Relaxed structures: C2H6Br5SeTa

Hydrostatic pressure was applied to C2H6Br5SeTa. The atoms and the lattice relaxed at each pressure.

C2H6Br5SeTa (Cmc21), relaxed in SCAN+rVV10 (VASP):
{"group": "Cmc2_1", "cell": {"a": 8.401, "b": 12.212, "c": 11.379}, "sites": [["Br", "4a", 0, 0.012, 0.7561], ["Br", "4a", 0, 0.1721, 0.024], ["Br", "4a", 0, 0.2786, 0.6047], ["Br", "8b", 0.2075, 0.2717, 0.3114], ["C", "8b", 0.1714, 0.4433, 0.991], ["H", "8b", 0.1598, 0.379, 0.0568], ["H", "8b", 0.1599, 0.4756, 0.5296], ["H", "8b", 0.2167, 0.064, 0.4437], ["Se", "4a", 0, 0.4284, 0.8768], ["Ta", "4a", 0, 0.2052, 0.8095]]}

C2H6Br5SeTa (Cmc21), relaxed in r2SCAN+rVV10+SOC (our DFT code):
{"group": "Cmc2_1", "cell": {"a": 8.421, "b": 12.225, "c": 11.41}, "sites": [["Br", "4a", 0, 0.0123, 0.7562], ["Br", "4a", 0, 0.1723, 0.0239], ["Br", "4a", 0, 0.2785, 0.6046], ["Br", "8b", 0.2074, 0.2712, 0.3115], ["C", "8b", 0.1712, 0.4437, 0.991], ["H", "8b", 0.1593, 0.3793, 0.0564], ["H", "8b", 0.1596, 0.4753, 0.5297], ["H", "8b", 0.2172, 0.0635, 0.444], ["Se", "4a", 0, 0.429, 0.8769], ["Ta", "4a", 0, 0.2062, 0.8095]]}

C2H6Br5SeTa (Cmc21), relaxed in HSE06+D3(BJ) (our DFT code):
{"group": "Cmc2_1", "cell": {"a": 8.387, "b": 12.149, "c": 11.307}, "sites": [["Br", "4a", 0, 0.0118, 0.7555], ["Br", "4a", 0, 0.1726, 0.0244], ["Br", "4a", 0, 0.2805, 0.6039], ["Br", "8b", 0.2072, 0.2717, 0.3103], ["C", "8b", 0.1713, 0.4435, 0.9912], ["H", "8b", 0.1597, 0.3794, 0.0577], ["H", "8b", 0.1615, 0.4749, 0.53], ["H", "8b", 0.217, 0.0645, 0.4436], ["Se", "4a", 0, 0.4293, 0.8775], ["Ta", "4a", 0, 0.206, 0.809]]}

C2H6Br5SeTa (Cmc21), relaxed in vdW-DF-cx (SIESTA):
{"group": "Cmc2_1", "cell": {"a": 8.358, "b": 12.17, "c": 11.149}, "sites": [["Br", "4a", 0, 0.0137, 0.7514], ["Br", "4a", 0, 0.1755, 0.0241], ["Br", "4a", 0, 0.28, 0.5957], ["Br", "8b", 0.206, 0.2681, 0.307], ["C", "8b", 0.1749, 0.445, 0.9939], ["H", "8b", 0.1623, 0.376, 0.0602], ["H", "8b", 0.164, 0.4724, 0.538], ["H", "8b", 0.2097, 0.0613, 0.4433], ["Se", "4a", 0, 0.434, 0.8749], ["Ta", "4a", 0, 0.2082, 0.8049]]}

C2H6Br5SeTa (Cmc21), at 1 GPa, relaxed in r2SCAN+D3(BJ) (our DFT code):
{"group": "Cmc2_1", "cell": {"a": 8.285, "b": 11.945, "c": 11.151}, "sites": [["Br", "4a", 0, 0.0075, 0.7561], ["Br", "4a", 0, 0.1736, 0.026], ["Br", "4a", 0, 0.2769, 0.5966], ["Br", "8b", 0.2036, 0.2712, 0.3078], ["C", "8b", 0.1735, 0.4469, 0.9927], ["H", "8b", 0.1577, 0.3824, 0.0605], ["H", "8b", 0.1654, 0.4697, 0.5308], ["H", "8b", 0.2132, 0.0639, 0.4455], ["Se", "4a", 0, 0.4336, 0.8757], ["Ta", "4a", 0, 0.2061, 0.8069]]}

C2H6Br5SeTa (Cmc21), at 1 GPa, relaxed in rVV10 (our DFT code):
{"group": "Cmc2_1", "cell": {"a": 8.32, "b": 11.946, "c": 11.121}, "sites": [["Br", "4a", 0, 0.0033, 0.7567], ["Br", "4a", 0, 0.1749, 0.0281], ["Br", "4a", 0, 0.277, 0.5917], ["Br", "8b", 0.2011, 0.2725, 0.3055], ["C", "8b", 0.1757, 0.4489, 0.9939], ["H", "8b", 0.1575, 0.3845, 0.0626], ["H", "8b", 0.17, 0.4668, 0.5319], ["H", "8b", 0.2113, 0.0641, 0.446], ["Se", "4a", 0, 0.4373, 0.8744], ["Ta", "4a", 0, 0.2051, 0.8053]]}

C2H6Br5SeTa (Cmc21), at 1 GPa, relaxed in r2SCAN+rVV10+SOC (our DFT code):
{"group": "Cmc2_1", "cell": {"a": 8.262, "b": 11.914, "c": 11.125}, "sites": [["Br", "4a", 0, 0.007, 0.7559], ["Br", "4a", 0, 0.1736, 0.026], ["Br", "4a", 0, 0.2764, 0.5953], ["Br", "8b", 0.203, 0.2709, 0.3073], ["C", "8b", 0.1741, 0.4469, 0.993], ["H", "8b", 0.1585, 0.3815, 0.0604], ["H", "8b", 0.1652, 0.4696, 0.5321], ["H", "8b", 0.212, 0.063, 0.4456], ["Se", "4a", 0, 0.434, 0.8755], ["Ta", "4a", 0, 0.2063, 0.8064]]}

C2H6Br5SeTa (Cmc21), at 1 GPa, relaxed in HSE06+D3(BJ) (our DFT code):
{"group": "Cmc2_1", "cell": {"a": 8.224, "b": 11.844, "c": 11.038}, "sites": [["Br", "4a", 0, 0.0065, 0.7553], ["Br", "4a", 0, 0.1736, 0.0261], ["Br", "4a", 0, 0.2783, 0.595], ["Br", "8b", 0.2028, 0.2713, 0.3063], ["C", "8b", 0.1743, 0.4464, 0.9932], ["H", "8b", 0.1597, 0.3808, 0.0612], ["H", "8b", 0.1665, 0.4699, 0.5329], ["H", "8b", 0.2118, 0.0637, 0.4451], ["Se", "4a", 0, 0.434, 0.8762], ["Ta", "4a", 0, 0.206, 0.8059]]}

C2H6Br5SeTa (Cmc21), at 1 GPa, relaxed in vdW-DF-cx (SIESTA):
{"group": "Cmc2_1", "cell": {"a": 8.223, "b": 11.864, "c": 10.934}, "sites": [["Br", "4a", 0, 0.0081, 0.7526], ["Br", "4a", 0, 0.1766, 0.0261], ["Br", "4a", 0, 0.2769, 0.5884], ["Br", "8b", 0.2023, 0.2679, 0.3043], ["C", "8b", 0.1773, 0.4485, 0.9952], ["H", "8b", 0.1619, 0.3782, 0.063], ["H", "8b", 0.1682, 0.4665, 0.5396], ["H", "8b", 0.2053, 0.0598, 0.4441], ["Se", "4a", 0, 0.4388, 0.8735], ["Ta", "4a", 0, 0.208, 0.803]]}

C2H6Br5SeTa (Cmc21), at 2 GPa, relaxed in r2SCAN+D3(BJ) (our DFT code):
{"group": "Cmc2_1", "cell": {"a": 8.181, "b": 11.728, "c": 10.967}, "sites": [["Br", "4a", 0, 0.0038, 0.7561], ["Br", "4a", 0, 0.1744, 0.0271], ["Br", "4a", 0, 0.2751, 0.5903], ["Br", "8b", 0.201, 0.2711, 0.3051], ["C", "8b", 0.1754, 0.4489, 0.9941], ["H", "8b", 0.1573, 0.3834, 0.0629], ["H", "8b", 0.169, 0.4661, 0.5328], ["H", "8b", 0.2098, 0.0635, 0.4466], ["Se", "4a", 0, 0.437, 0.8748], ["Ta", "4a", 0, 0.2062, 0.8047]]}

C2H6Br5SeTa (Cmc21), at 2 GPa, relaxed in rVV10 (our DFT code):
{"group": "Cmc2_1", "cell": {"a": 8.228, "b": 11.743, "c": 10.963}, "sites": [["Br", "4a", 0, 0.0002, 0.2571], ["Br", "4a", 0, 0.1756, 0.0288], ["Br", "4a", 0, 0.2751, 0.5861], ["Br", "8b", 0.199, 0.2726, 0.3029], ["C", "8b", 0.1773, 0.4505, 0.9952], ["H", "8b", 0.1567, 0.3853, 0.0648], ["H", "8b", 0.1736, 0.4637, 0.5336], ["H", "8b", 0.2085, 0.0643, 0.4471], ["Se", "4a", 0, 0.4404, 0.8736], ["Ta", "4a", 0, 0.2051, 0.8032]]}

C2H6Br5SeTa (Cmc21), at 2 GPa, relaxed in r2SCAN+rVV10+SOC (our DFT code):
{"group": "Cmc2_1", "cell": {"a": 8.164, "b": 11.702, "c": 10.949}, "sites": [["Br", "4a", 0, 0.0034, 0.7561], ["Br", "4a", 0, 0.1746, 0.0271], ["Br", "4a", 0, 0.2745, 0.5893], ["Br", "8b", 0.2006, 0.2708, 0.3047], ["C", "8b", 0.1758, 0.4491, 0.9943], ["H", "8b", 0.1574, 0.3832, 0.0631], ["H", "8b", 0.1693, 0.4656, 0.5334], ["H", "8b", 0.2089, 0.0632, 0.4467], ["Se", "4a", 0, 0.4375, 0.8746], ["Ta", "4a", 0, 0.2064, 0.8044]]}

C2H6Br5SeTa (Cmc21), at 2 GPa, relaxed in HSE06+D3(BJ) (our DFT code):
{"group": "Cmc2_1", "cell": {"a": 8.126, "b": 11.629, "c": 10.867}, "sites": [["Br", "4a", 0, 0.0026, 0.7561], ["Br", "4a", 0, 0.1747, 0.0275], ["Br", "4a", 0, 0.276, 0.5892], ["Br", "8b", 0.2003, 0.2715, 0.304], ["C", "8b", 0.1759, 0.4488, 0.9943], ["H", "8b", 0.1578, 0.3832, 0.0642], ["H", "8b", 0.1709, 0.4654, 0.5332], ["H", "8b", 0.2088, 0.0644, 0.4462], ["Se", "4a", 0, 0.4374, 0.8751], ["Ta", "4a", 0, 0.2059, 0.8042]]}

C2H6Br5SeTa (Cmc21), at 2 GPa, relaxed in vdW-DF-cx (SIESTA):
{"group": "Cmc2_1", "cell": {"a": 8.134, "b": 11.642, "c": 10.792}, "sites": [["Br", "4a", 0, 0.0039, 0.7538], ["Br", "4a", 0, 0.1777, 0.0274], ["Br", "4a", 0, 0.2743, 0.5835], ["Br", "8b", 0.2, 0.2684, 0.3024], ["C", "8b", 0.1788, 0.4511, 0.996], ["H", "8b", 0.16, 0.3808, 0.0657], ["H", "8b", 0.1723, 0.4615, 0.5396], ["H", "8b", 0.2025, 0.0603, 0.445], ["Se", "4a", 0, 0.4423, 0.8724], ["Ta", "4a", 0, 0.2077, 0.8016]]}

C2H6Br5SeTa (Cmc21), at 4 GPa, relaxed in r2SCAN+D3(BJ) (our DFT code):
{"group": "Cmc2_1", "cell": {"a": 8.044, "b": 11.415, "c": 10.718}, "sites": [["Br", "4a", 0, 0.0012, 0.2571], ["Br", "4a", 0, 0.1762, 0.0285], ["Br", "4a", 0, 0.2721, 0.5817], ["Br", "8b", 0.198, 0.2711, 0.3011], ["C", "8b", 0.1779, 0.4521, 0.9959], ["H", "8b", 0.155, 0.3863, 0.0671], ["H", "8b", 0.1756, 0.4601, 0.5343], ["H", "8b", 0.2057, 0.0644, 0.4484], ["Se", "4a", 0, 0.4423, 0.8735], ["Ta", "4a", 0, 0.2066, 0.8017]]}

C2H6Br5SeTa (Cmc21), at 4 GPa, relaxed in rVV10 (our DFT code):
{"group": "Cmc2_1", "cell": {"a": 8.103, "b": 11.444, "c": 10.742}, "sites": [["Br", "4a", 0, 0.0048, 0.2584], ["Br", "4a", 0, 0.1769, 0.0297], ["Br", "4a", 0, 0.2719, 0.5782], ["Br", "8b", 0.1965, 0.2727, 0.2992], ["C", "8b", 0.1794, 0.4533, 0.9969], ["H", "8b", 0.1545, 0.3878, 0.0686], ["H", "8b", 0.1795, 0.4582, 0.5349], ["H", "8b", 0.2049, 0.0652, 0.4488], ["Se", "4a", 0, 0.4452, 0.8724], ["Ta", "4a", 0, 0.2054, 0.8004]]}

C2H6Br5SeTa (Cmc21), at 4 GPa, relaxed in SCAN+rVV10 (VASP):
{"group": "Cmc2_1", "cell": {"a": 8.02, "b": 11.398, "c": 10.701}, "sites": [["Br", "4a", 0, 0.0017, 0.2571], ["Br", "4a", 0, 0.1763, 0.0282], ["Br", "4a", 0, 0.2715, 0.5816], ["Br", "8b", 0.198, 0.2709, 0.3014], ["C", "8b", 0.1782, 0.4519, 0.9959], ["H", "8b", 0.1549, 0.3862, 0.0675], ["H", "8b", 0.176, 0.4598, 0.534], ["H", "8b", 0.2048, 0.0649, 0.4484], ["Se", "4a", 0, 0.4419, 0.8731], ["Ta", "4a", 0, 0.2056, 0.8014]]}

C2H6Br5SeTa (Cmc21), at 4 GPa, relaxed in r2SCAN+rVV10+SOC (our DFT code):
{"group": "Cmc2_1", "cell": {"a": 8.033, "b": 11.399, "c": 10.706}, "sites": [["Br", "4a", 0, 0.0014, 0.2572], ["Br", "4a", 0, 0.1764, 0.0285], ["Br", "4a", 0, 0.2715, 0.581], ["Br", "8b", 0.1977, 0.271, 0.3009], ["C", "8b", 0.1782, 0.4524, 0.9961], ["H", "8b", 0.1547, 0.3866, 0.0675], ["H", "8b", 0.1762, 0.4594, 0.5343], ["H", "8b", 0.205, 0.0646, 0.4486], ["Se", "4a", 0, 0.4427, 0.8732], ["Ta", "4a", 0, 0.2067, 0.8016]]}

C2H6Br5SeTa (Cmc21), at 4 GPa, relaxed in HSE06+D3(BJ) (our DFT code):
{"group": "Cmc2_1", "cell": {"a": 7.993, "b": 11.319, "c": 10.624}, "sites": [["Br", "4a", 0, 0.0027, 0.2576], ["Br", "4a", 0, 0.1765, 0.0291], ["Br", "4a", 0, 0.2729, 0.5809], ["Br", "8b", 0.1972, 0.272, 0.3003], ["C", "8b", 0.1782, 0.4519, 0.9959], ["H", "8b", 0.1546, 0.3868, 0.0688], ["H", "8b", 0.1783, 0.4592, 0.5336], ["H", "8b", 0.205, 0.0665, 0.4482], ["Se", "4a", 0, 0.4425, 0.8736], ["Ta", "4a", 0, 0.206, 0.8014]]}

C2H6Br5SeTa (Cmc21), at 4 GPa, relaxed in vdW-DF-cx (SIESTA):
{"group": "Cmc2_1", "cell": {"a": 8.012, "b": 11.334, "c": 10.586}, "sites": [["Br", "4a", 0, 0.0006, 0.2548], ["Br", "4a", 0, 0.1791, 0.0283], ["Br", "4a", 0, 0.2705, 0.5757], ["Br", "8b", 0.1974, 0.268, 0.2991], ["C", "8b", 0.1809, 0.4548, 0.9976], ["H", "8b", 0.1585, 0.3831, 0.0688], ["H", "8b", 0.1771, 0.4554, 0.5417], ["H", "8b", 0.1986, 0.0593, 0.4463], ["Se", "4a", 0, 0.4481, 0.8712], ["Ta", "4a", 0, 0.2085, 0.799]]}
